Computed properties of B2Al2AsSb3 (Fmm2)

B2Al2AsSb3 was modelled from Ga2Al2AsSb3 (Pmm2; itself made from AlSb by substitution) by rearranging the As and Sb atoms into a pattern of space group Amm2, then replacing Ga by B.

How was it computed?
VASP relaxed the cell in r2SCAN, with PBE PAW potentials (B, Al, As, Sb), a 520 eV cutoff, Gaussian smearing of 0.1 eV. That geometry also served for the hybrid HSE06 (VASP). A copy was also relaxed with PBEsol (VASP).

Computing times, on virtual CPUs of a shared Intel Xeon server
Method | k-points | One run
r2SCAN (VASP) | 7×7×7 | 5 min on 1 CPU
PBEsol (VASP) | 7×7×7 | 2.2 min on 1 CPU
HSE06 (VASP) | 4×4×4 | 4.5 min on 16 CPUs
One run is the wall time to compute the 8-atom cell from scratch, at fixed geometry with those k-points, plus any analysis of its bands, orbitals and charges, which differs between methods.

Spin-orbit coupling is left out of the properties listed below, though the crystal holds Sb. The density of states is a broadened average over interpolated bands, and can be 20% or more from the value at the Fermi level itself.

Where are the atoms?
The crystal is orthorhombic (Fmm2). Its primitive cell in JSON:
{"lattice_angstrom": [[0.0, 3.9335, -5.7679], [-3.908, 0.0, -5.7679], [-3.908, 3.9335, 0.0]], "species": ["Al", "Al", "B", "B", "As", "Sb", "Sb", "Sb"], "fractional": [[0.7733, 0.2376, 0.7624], [0.2376, 0.7733, 0.2267], [0.4811, 0.011, 0.5189], [0.011, 0.4811, 0.989], [0.1451, 0.1451, 0.8549], [0.6388, 0.6388, 0.3612], [0.8566, 0.8566, 0.6434], [0.3566, 0.3566, 0.1434]]}

What does the calculation predict?
Property | Method and value
Band gap (eV) | r2SCAN gives 0.03, HSE06 gives 0.43, PBEsol gives 0.00
Formation energy (eV/atom) | r2SCAN gives 0.155, PBEsol gives 0.247
Volume per atom (Å³) | r2SCAN gives 22.17, PBEsol gives 21.89
Density of states at E_F (states/eV per atom) | PBEsol gives 0.03

Local-orbital BLYP in the program SIESTA disagrees on the volume per atom, giving 24.04 Å³.

What is known of its stability?
At 0 K, PBEsol finds no imaginary vibration at the zone centre. In r2SCAN it is unstable against its elements.